Relaxed structures: Mg13Ag2

In Mg13Ag2, one Ag atom in 6 was replaced by Cu, Cd or In. All runs used one cell of 45 atoms, in which the atoms and the lattice relaxed.

Mg13Ag2 (P-1), relaxed in r2SCAN (doubtful: the k-mesh, or the interpolation on it, may be too coarse):
{"group": "P-1", "cell": {"a": 5.964, "b": 7.635, "c": 7.765, "alpha": 66.46, "beta": 79.21, "gamma": 82.36}, "sites": [["Ag", "2i", 0.0616, 0.7594, 0.3829], ["Mg", "1a", 0, 0, 0], ["Mg", "2i", 0.1276, 0.4762, 0.7576], ["Mg", "2i", 0.1987, 0.2127, 0.1771], ["Mg", "2i", 0.2542, 0.9375, 0.5848], ["Mg", "2i", 0.3212, 0.6641, 0.9843], ["Mg", "2i", 0.3645, 0.4117, 0.3969], ["Mg", "2i", 0.4857, 0.1397, 0.7929]]}

Mg13Ag2 (P-1), relaxed in PBEsol (doubtful: the k-mesh, or the interpolation on it, may be too coarse):
{"group": "P-1", "cell": {"a": 6.021, "b": 7.553, "c": 7.757, "alpha": 66.45, "beta": 78.41, "gamma": 82.37}, "sites": [["Ag", "2i", 0.0629, 0.7613, 0.3804], ["Mg", "1a", 0, 0, 0], ["Mg", "2i", 0.1263, 0.4779, 0.7533], ["Mg", "2i", 0.1982, 0.2131, 0.1738], ["Mg", "2i", 0.2531, 0.9387, 0.5823], ["Mg", "2i", 0.3201, 0.6645, 0.9812], ["Mg", "2i", 0.3619, 0.4122, 0.395], ["Mg", "2i", 0.4861, 0.141, 0.7924]]}

Mg13Ag2 (P-1), relaxed in HSE03 (doubtful: the k-mesh, or the interpolation on it, may be too coarse):
{"group": "P-1", "cell": {"a": 6.058, "b": 7.639, "c": 7.809, "alpha": 66.51, "beta": 78.54, "gamma": 82.15}, "sites": [["Ag", "2i", 0.0631, 0.7587, 0.3827], ["Mg", "1a", 0, 0, 0], ["Mg", "2i", 0.1269, 0.4762, 0.7574], ["Mg", "2i", 0.1987, 0.2128, 0.1754], ["Mg", "2i", 0.2544, 0.9383, 0.584], ["Mg", "2i", 0.321, 0.6644, 0.9825], ["Mg", "2i", 0.3657, 0.4111, 0.3954], ["Mg", "2i", 0.4852, 0.1402, 0.7935]]}

Mg13Ag2 (P-1), relaxed in HSE06 (doubtful: the k-mesh, or the interpolation on it, may be too coarse):
{"group": "P-1", "cell": {"a": 6.05, "b": 7.64, "c": 7.801, "alpha": 66.52, "beta": 78.56, "gamma": 82.12}, "sites": [["Ag", "2i", 0.063, 0.7583, 0.383], ["Mg", "1a", 0, 0, 0], ["Mg", "2i", 0.1269, 0.4761, 0.758], ["Mg", "2i", 0.1988, 0.2125, 0.176], ["Mg", "2i", 0.2544, 0.9381, 0.5843], ["Mg", "2i", 0.3213, 0.6644, 0.9829], ["Mg", "2i", 0.3658, 0.4111, 0.3956], ["Mg", "2i", 0.4852, 0.1401, 0.7935]]}

Cu substituting for Ag in Mg13Ag2 (P-1), 1 in 6, relaxed in r2SCAN (doubtful: the k-mesh, or the interpolation on it, may be too coarse):
45
Lattice="4.3493 -3.0167 -7.1656 -6.774 -7.678 0.285 -6.5488 4.4463 -6.8963" pbc="T T T"
Mg -2.234 1.425 -14.003
Mg -7.362 -4.048 -12.603
Mg -2.992 -1.448 -12.244
Ag -1.421 0.792 -11.342
Mg -5.897 -1.815 -11.132
Mg -3.873 -4.384 -11.016
Mg -9.811 -4.538 -10.864
Mg -4.661 -7.473 -9.655
Mg -6.623 -4.878 -9.735
Mg -3.766 0.113 -9.738
Ag -2.219 -2.462 -9.565
Ag -8.227 -2.532 -9.524
Mg -0.71 -0.199 -8.726
Mg -6.656 -0.269 -8.637
Mg 1.118 -2.651 -8.524
Mg -4.767 -2.685 -8.367
Mg -3.158 -5.241 -8.164
Mg -10.706 -2.795 -8.16
Mg -9.069 -5.346 -7.992
Mg 0.014 -5.699 -7.165
Mg -4.98 1.859 -7.018
Mg -5.861 -5.72 -6.923
Mg -7.443 -3.149 -6.854
Mg -3.973 -8.08 -6.767
Mg -1.5 -3.119 -6.847
Mg -3.088 -0.533 -6.838
Mg -9.002 -0.577 -6.669
Mg 0.131 -0.892 -5.783
Mg -5.822 -0.963 -5.676
Mg 1.581 -3.519 -5.58
Mg -4.228 -3.52 -5.437
Mg -2.309 -5.891 -5.214
Mg -10.071 -3.595 -5.247
Mg -8.237 -6.059 -5.024
Cu -0.812 -3.73 -4.251
Ag -6.746 -3.783 -4.169
Mg -4.307 1.198 -4.121
Mg -5.167 -6.362 -4.033
Mg -2.289 -1.417 -4.035
Mg 0.771 -1.819 -2.954
Mg -5.091 -1.824 -2.805
Mg -3.081 -4.358 -2.694
Ag -7.48 -7.075 -2.381
Mg -5.978 -4.786 -1.531
Mg -1.619 -2.19 -1.146

Cu substituting for Ag in Mg13Ag2 (P-1), 1 in 6, relaxed in PBEsol (doubtful: the k-mesh, or the interpolation on it, may be too coarse):
45
Lattice="4.3065 -3.0152 -7.1434 -6.8231 -7.5972 0.1815 -6.6613 4.362 -6.9478" pbc="T T T"
Mg -2.396 1.339 -14.024
Mg -7.563 -4.075 -12.75
Mg -3.106 -1.487 -12.226
Ag -1.537 0.745 -11.386
Mg -6.064 -1.871 -11.236
Mg -9.989 -4.549 -10.978
Mg -3.982 -4.383 -11.036
Mg -6.779 -4.869 -9.864
Mg -3.875 0.074 -9.766
Mg -4.768 -7.426 -9.729
Ag -8.396 -2.567 -9.631
Ag -2.31 -2.489 -9.547
Mg -6.81 -0.327 -8.754
Mg -0.81 -0.225 -8.788
Mg 1.028 -2.659 -8.545
Mg -4.875 -2.686 -8.439
Mg -10.863 -2.785 -8.284
Mg -3.242 -5.207 -8.171
Mg -9.213 -5.322 -8.088
Mg -0.087 -5.698 -7.255
Mg -5.103 1.792 -7.095
Mg -5.996 -5.693 -7.04
Mg -7.575 -3.139 -6.99
Mg -3.156 -0.555 -6.851
Mg -4.051 -8.008 -6.831
Mg -1.565 -3.125 -6.847
Mg -9.108 -0.58 -6.707
Mg -5.938 -0.992 -5.796
Mg 0.074 -0.91 -5.829
Mg 1.518 -3.533 -5.593
Mg -4.316 -3.521 -5.497
Mg -10.184 -3.594 -5.364
Mg -2.36 -5.844 -5.227
Mg -8.34 -6.034 -5.09
Ag -6.855 -3.759 -4.328
Cu -0.855 -3.709 -4.273
Mg -4.401 1.159 -4.181
Mg -5.268 -6.322 -4.138
Mg -2.33 -1.424 -4.039
Mg 0.734 -1.812 -2.982
Mg -5.181 -1.834 -2.917
Mg -3.118 -4.323 -2.717
Ag -7.565 -7.024 -2.458
Mg -6.068 -4.736 -1.687
Mg -1.625 -2.172 -1.128

Cu substituting for Ag in Mg13Ag2 (P-1), 1 in 6, relaxed in HSE06 (doubtful: the k-mesh, or the interpolation on it, may be too coarse):
45
Lattice="4.3616 -2.9631 -7.1428 -6.9331 -7.6839 0.2591 -6.7098 4.4294 -6.987" pbc="T T T"
Mg -2.385 1.455 -14.072
Mg -7.638 -4.029 -12.708
Mg -3.135 -1.415 -12.28
Ag -1.52 0.812 -11.385
Mg -6.098 -1.82 -11.232
Mg -10.123 -4.544 -10.971
Mg -4.035 -4.351 -11.04
Mg -6.844 -4.848 -9.812
Mg -3.934 0.141 -9.785
Mg -4.856 -7.414 -9.689
Ag -8.498 -2.522 -9.641
Ag -2.345 -2.406 -9.566
Mg -6.871 -0.28 -8.712
Mg -0.789 -0.154 -8.745
Mg 1.056 -2.604 -8.532
Mg -4.939 -2.66 -8.42
Mg -3.294 -5.19 -8.164
Mg -10.984 -2.775 -8.248
Mg -9.34 -5.33 -8.078
Mg -0.078 -5.674 -7.205
Mg -5.124 1.847 -7.094
Mg -6.053 -5.688 -6.979
Mg -7.669 -3.139 -6.958
Mg -3.201 -0.532 -6.871
Mg -4.128 -8.036 -6.789
Mg -1.572 -3.092 -6.845
Mg -9.222 -0.57 -6.713
Mg -5.991 -0.98 -5.764
Mg 0.102 -0.869 -5.798
Mg 1.544 -3.512 -5.588
Mg -4.355 -3.511 -5.478
Mg -10.315 -3.611 -5.336
Mg -2.406 -5.856 -5.23
Mg -8.468 -6.071 -5.101
Ag -6.922 -3.81 -4.27
Cu -0.859 -3.721 -4.232
Mg -4.414 1.175 -4.184
Mg -5.31 -6.355 -4.08
Mg -2.367 -1.41 -4.048
Mg -5.229 -1.834 -2.871
Mg 0.755 -1.788 -2.94
Mg -3.189 -4.336 -2.681
Ag -7.689 -7.054 -2.43
Mg -6.141 -4.776 -1.592
Mg -1.664 -2.187 -1.128

Cd substituting for Ag in Mg13Ag2 (P-1), 1 in 6, relaxed in r2SCAN (doubtful: the k-mesh, or the interpolation on it, may be too coarse):
45
Lattice="4.6314 -3.5618 -8.0593 -6.361 -7.4913 0.1734 -6.0519 4.1559 -6.7456" pbc="T T T"
Mg -6.403 -4.601 -13.227
Mg -2.355 -2.1 -13.103
Ag -0.956 0.237 -12.073
Mg -3.116 -4.978 -11.865
Mg -5.072 -2.406 -11.564
Mg -8.823 -4.834 -11.329
Mg -3.694 -8.068 -10.642
Mg -5.701 -5.488 -10.364
Ag -1.654 -3.08 -10.386
Mg -3.068 -0.472 -10.314
Ag -7.211 -3.05 -9.805
Mg 1.629 -3.314 -9.382
Mg -0.125 -0.803 -9.318
Mg -2.475 -5.808 -8.964
Mg -4.104 -3.265 -8.847
Mg -5.796 -0.738 -8.733
Mg -8.121 -5.723 -8.467
Mg -9.713 -3.16 -8.361
Mg 0.575 -6.059 -7.815
Mg -1.036 -3.476 -7.678
Mg -3.362 -8.485 -7.612
Mg -5.109 -5.993 -7.351
Mg -2.668 -0.922 -7.29
Mg -6.739 -3.405 -7.02
Mg -4.396 1.558 -7.016
Mg -8.376 -0.824 -6.769
Mg 2.062 -3.708 -6.328
Mg 0.355 -1.171 -6.161
Mg -2.005 -6.214 -5.839
Mg -3.686 -3.653 -5.779
Mg -5.298 -1.104 -5.624
Mg -7.675 -6.078 -5.337
Mg -9.417 -3.573 -5.266
Cd -0.486 -3.881 -4.813
Mg -4.758 -6.396 -4.319
Ag -6.161 -3.799 -4.279
Mg -2.129 -1.37 -4.268
Mg -4.102 1.213 -3.984
Mg 1.039 -1.978 -3.215
Mg -2.696 -4.593 -3.041
Mg -4.668 -1.949 -2.736
Ag -6.888 -7.089 -2.606
Mg -5.424 -4.808 -1.539
Mg -1.423 -2.318 -1.409
Mg -6.324 -7.506 0.119

Cd substituting for Ag in Mg13Ag2 (P-1), 1 in 6, relaxed in PBEsol (doubtful: the k-mesh, or the interpolation on it, may be too coarse):
45
Lattice="4.6506 -3.6024 -8.1081 -6.3385 -7.4243 0.1352 -6.0466 4.0985 -6.7227" pbc="T T T"
Mg -6.386 -4.626 -13.281
Mg -2.341 -2.156 -13.129
Ag -0.962 0.182 -12.112
Mg -3.087 -5.006 -11.91
Mg -5.07 -2.433 -11.594
Mg -8.785 -4.841 -11.355
Mg -3.632 -8.098 -10.711
Mg -5.667 -5.519 -10.431
Ag -1.618 -3.144 -10.42
Mg -3.026 -0.552 -10.334
Ag -7.159 -3.102 -9.814
Mg 1.666 -3.371 -9.433
Mg -0.099 -0.873 -9.359
Mg -2.423 -5.836 -9.02
Mg -4.07 -3.308 -8.89
Mg -5.761 -0.789 -8.758
Mg -8.064 -5.736 -8.506
Mg -9.674 -3.189 -8.39
Mg 0.613 -6.066 -7.878
Mg -3.33 -8.47 -7.672
Mg -1.014 -3.5 -7.716
Mg -5.07 -5.986 -7.41
Mg -2.658 -0.963 -7.299
Mg -6.714 -3.413 -7.039
Mg -4.377 1.516 -7.019
Mg -8.364 -0.848 -6.77
Mg 2.071 -3.712 -6.357
Mg 0.349 -1.184 -6.189
Mg -1.988 -6.191 -5.879
Mg -3.68 -3.644 -5.797
Mg -5.3 -1.106 -5.633
Mg -7.656 -6.037 -5.36
Mg -9.409 -3.545 -5.274
Cd -0.486 -3.862 -4.857
Mg -4.754 -6.347 -4.364
Ag -6.154 -3.765 -4.305
Mg -2.122 -1.37 -4.275
Mg -4.121 1.215 -3.976
Mg 1.053 -1.999 -3.25
Mg -2.648 -4.608 -3.075
Mg -4.652 -1.949 -2.756
Ag -6.844 -7.063 -2.639
Mg -5.391 -4.787 -1.581
Mg -1.394 -2.324 -1.432
Mg -6.303 -7.44 0.079

Cd substituting for Ag in Mg13Ag2 (P-1), 1 in 6, relaxed in HSE06 (doubtful: the k-mesh, or the interpolation on it, may be too coarse):
45
Lattice="4.6949 -3.6299 -8.1633 -6.3937 -7.4788 0.1381 -6.1065 4.1364 -6.7726" pbc="T T T"
Mg -6.444 -4.654 -13.367
Mg -2.359 -2.17 -13.242
Ag -0.968 0.174 -12.183
Mg -3.117 -5.045 -12.001
Mg -5.092 -2.459 -11.685
Mg -8.878 -4.874 -11.444
Mg -3.68 -8.141 -10.781
Mg -5.706 -5.551 -10.495
Ag -1.642 -3.143 -10.504
Mg -3.078 -0.533 -10.401
Ag -7.231 -3.102 -9.901
Mg 1.68 -3.394 -9.492
Mg -0.097 -0.872 -9.407
Mg -2.451 -5.876 -9.084
Mg -4.109 -3.323 -8.944
Mg -5.818 -0.782 -8.802
Mg -8.139 -5.773 -8.571
Mg -9.761 -3.202 -8.442
Mg 0.619 -6.113 -7.933
Mg -1.021 -3.527 -7.771
Mg -3.36 -8.535 -7.725
Mg -5.116 -6.026 -7.457
Mg -2.68 -0.968 -7.353
Mg -6.777 -3.432 -7.09
Mg -4.414 1.532 -7.069
Mg -8.444 -0.847 -6.819
Mg 2.09 -3.746 -6.411
Mg 0.355 -1.197 -6.224
Mg -2.006 -6.24 -5.936
Mg -3.706 -3.67 -5.846
Mg -5.342 -1.111 -5.672
Mg -7.728 -6.083 -5.415
Mg -9.495 -3.566 -5.317
Cd -0.482 -3.906 -4.874
Mg -4.777 -6.408 -4.397
Ag -6.2 -3.807 -4.325
Mg -2.151 -1.383 -4.311
Mg -4.142 1.215 -4.008
Mg 1.069 -2.006 -3.259
Mg -2.698 -4.62 -3.088
Mg -4.692 -1.955 -2.766
Ag -6.914 -7.096 -2.667
Mg -5.442 -4.818 -1.57
Mg -1.41 -2.341 -1.444
Mg -6.355 -7.496 0.081

In substituting for Ag in Mg13Ag2 (P-1), 1 in 6, relaxed in r2SCAN (doubtful: the k-mesh, or the interpolation on it, may be too coarse):
45
Lattice="4.5133 -3.2569 -7.635 -6.5436 -7.6581 0.3228 -6.2225 4.3784 -6.8339" pbc="T T T"
Mg -6.755 -4.31 -12.856
Mg -2.588 -1.719 -12.745
Ag -1.195 0.615 -11.803
Mg -3.399 -4.749 -11.443
Mg -5.294 -2.159 -11.29
Mg -9.196 -4.619 -11
Mg -4.094 -7.762 -10.1
Ag -2.011 -2.676 -10.097
Mg -3.398 -0.06 -10.056
Mg -6.067 -5.236 -10.003
Ag -7.522 -2.801 -9.556
Mg -0.396 -0.433 -9.074
Mg 1.449 -2.891 -8.981
Mg -6.145 -0.469 -8.573
Mg -2.8 -5.535 -8.481
Mg -4.423 -2.979 -8.543
Mg -10.033 -2.915 -8.201
Mg -8.511 -5.514 -8.143
Mg -1.233 -3.219 -7.474
Mg 0.317 -5.829 -7.358
Mg -3.617 -8.328 -7.115
Mg -5.449 -5.878 -7.067
Mg -2.825 -0.687 -7.106
Mg -4.619 1.741 -7.021
Mg -7.03 -3.261 -6.783
Mg -8.622 -0.645 -6.672
Mg 2.034 -3.541 -6.053
Mg 0.259 -1.022 -6.002
Mg -3.835 -3.617 -5.605
Mg -5.434 -1.034 -5.552
Mg -2.151 -6.188 -5.437
Mg -9.716 -3.622 -5.198
Mg -7.904 -6.081 -5.119
In -0.567 -3.817 -4.593
Mg -2.25 -1.277 -4.151
Mg -4.928 -6.436 -4.106
Ag -6.282 -3.849 -4.106
Mg -4.179 1.291 -4.033
Mg 0.939 -1.772 -3.016
Mg -2.921 -4.516 -2.811
Mg -4.846 -1.854 -2.634
Ag -7.168 -7.063 -2.46
Mg -5.655 -4.824 -1.408
Mg -1.572 -2.256 -1.269
Mg -6.472 -7.669 0.204

In substituting for Ag in Mg13Ag2 (P-1), 1 in 6, relaxed in PBEsol (doubtful: the k-mesh, or the interpolation on it, may be too coarse):
45
Lattice="4.6483 -3.5861 -8.0923 -6.3653 -7.4439 0.1415 -6.0673 4.1104 -6.7385" pbc="T T T"
Mg -6.439 -4.629 -13.278
Mg -2.362 -2.152 -13.155
Ag -1.016 0.2 -12.128
Mg -3.101 -5.055 -11.931
Mg -5.059 -2.481 -11.591
Mg -8.831 -4.839 -11.33
Mg -3.659 -8.082 -10.705
Ag -1.742 -3.091 -10.472
Mg -5.7 -5.54 -10.44
Mg -3.089 -0.495 -10.326
Ag -7.165 -3.12 -9.777
Mg 1.687 -3.324 -9.429
Mg -0.131 -0.85 -9.379
Mg -2.481 -5.826 -9.001
Mg -4.134 -3.298 -8.864
Mg -5.815 -0.778 -8.73
Mg -8.092 -5.733 -8.481
Mg -9.69 -3.178 -8.391
Mg 0.587 -6.052 -7.838
Mg -1.019 -3.48 -7.805
Mg -3.355 -8.465 -7.654
Mg -5.12 -5.988 -7.409
Mg -2.66 -0.962 -7.3
Mg -6.762 -3.408 -6.98
Mg -4.385 1.51 -7.025
Mg -8.411 -0.842 -6.775
Mg 2.122 -3.697 -6.388
Mg 0.342 -1.179 -6.202
Mg -2.004 -6.227 -5.856
Mg -3.672 -3.659 -5.816
Mg -5.291 -1.115 -5.617
Mg -7.685 -6.036 -5.345
Mg -9.484 -3.569 -5.282
In -0.467 -3.878 -4.873
Mg -4.763 -6.373 -4.368
Ag -6.101 -3.793 -4.266
Mg -2.156 -1.341 -4.264
Mg -4.154 1.233 -3.971
Mg 1.043 -1.954 -3.212
Mg -2.698 -4.601 -3.06
Ag -6.874 -7.05 -2.655
Mg -4.689 -1.903 -2.711
Mg -5.418 -4.789 -1.562
Mg -1.425 -2.322 -1.424
Mg -6.304 -7.465 0.048

In substituting for Ag in Mg13Ag2 (P-1), 1 in 6, relaxed in HSE03 (doubtful: the k-mesh, or the interpolation on it, may be too coarse):
45
Lattice="4.5699 -3.3309 -7.7689 -6.554 -7.6601 0.2974 -6.2415 4.3632 -6.87" pbc="T T T"
Mg -6.752 -4.381 -13.021
Mg -2.578 -1.805 -12.929
Ag -1.209 0.556 -11.963
Mg -3.368 -4.845 -11.629
Mg -5.281 -2.23 -11.411
Mg -9.201 -4.66 -11.113
Mg -4.037 -7.852 -10.27
Ag -2.032 -2.74 -10.255
Mg -6.034 -5.339 -10.17
Mg -3.391 -0.109 -10.174
Ag -7.483 -2.889 -9.619
Mg -0.357 -0.506 -9.206
Mg 1.529 -2.958 -9.128
Mg -6.143 -0.506 -8.672
Mg -2.77 -5.609 -8.612
Mg -4.435 -3.048 -8.642
Mg -10.037 -2.976 -8.299
Mg -8.481 -5.577 -8.248
Mg -1.187 -3.268 -7.625
Mg 0.362 -5.886 -7.461
Mg -3.581 -8.38 -7.234
Mg -5.448 -5.928 -7.191
Mg -2.798 -0.734 -7.198
Mg -4.611 1.705 -7.084
Mg -7.047 -3.296 -6.815
Mg -8.654 -0.674 -6.754
Mg 2.082 -3.569 -6.167
Mg 0.264 -1.05 -6.087
Mg -3.802 -3.658 -5.705
Mg -5.423 -1.053 -5.603
Mg -2.123 -6.241 -5.511
Mg -7.92 -6.09 -5.189
Mg -9.77 -3.634 -5.249
In -0.545 -3.842 -4.705
Mg -4.916 -6.463 -4.2
Mg -2.259 -1.286 -4.197
Ag -6.242 -3.857 -4.131
Mg -4.211 1.302 -4.05
Mg 0.953 -1.819 -3.071
Mg -2.902 -4.552 -2.886
Mg -4.845 -1.843 -2.632
Ag -7.144 -7.084 -2.532
Mg -5.636 -4.834 -1.428
Mg -1.578 -2.285 -1.302
Mg -6.476 -7.677 0.155

In substituting for Ag in Mg13Ag2 (P-1), 1 in 6, relaxed in HSE06 (doubtful: the k-mesh, or the interpolation on it, may be too coarse):
45
Lattice="4.5602 -3.314 -7.7404 -6.5582 -7.666 0.3048 -6.2432 4.3714 -6.8667" pbc="T T T"
Mg -6.759 -4.365 -12.988
Mg -2.583 -1.785 -12.891
Ag -1.204 0.571 -11.935
Mg -3.381 -4.82 -11.59
Mg -5.291 -2.211 -11.389
Mg -9.213 -4.654 -11.094
Mg -4.061 -7.832 -10.232
Ag -2.025 -2.724 -10.221
Mg -3.398 -0.094 -10.154
Mg -6.05 -5.314 -10.132
Ag -7.506 -2.863 -9.615
Mg -0.37 -0.486 -9.178
Mg 1.503 -2.944 -9.095
Mg -6.148 -0.495 -8.653
Mg -2.781 -5.593 -8.586
Mg -4.435 -3.032 -8.625
Mg -10.045 -2.96 -8.28
Mg -8.5 -5.564 -8.227
Mg -1.203 -3.258 -7.587
Mg 0.349 -5.876 -7.439
Mg -3.594 -8.376 -7.211
Mg -5.452 -5.924 -7.164
Mg -2.809 -0.721 -7.18
Mg -4.618 1.717 -7.07
Mg -7.046 -3.289 -6.819
Mg -8.652 -0.665 -6.739
Mg 2.076 -3.567 -6.147
Mg 0.267 -1.049 -6.069
Mg -3.817 -3.651 -5.685
Mg -5.432 -1.05 -5.593
Mg -2.135 -6.231 -5.499
Mg -7.923 -6.096 -5.175
Mg -9.76 -3.632 -5.242
In -0.544 -3.841 -4.679
Mg -4.923 -6.462 -4.178
Mg -2.257 -1.29 -4.188
Ag -6.266 -3.858 -4.129
Mg -4.205 1.301 -4.048
Mg 0.949 -1.805 -3.053
Mg -2.906 -4.547 -2.872
Mg -4.85 -1.849 -2.633
Ag -7.163 -7.08 -2.513
Mg -5.647 -4.833 -1.425
Mg -1.579 -2.279 -1.292
Mg -6.48 -7.681 0.167
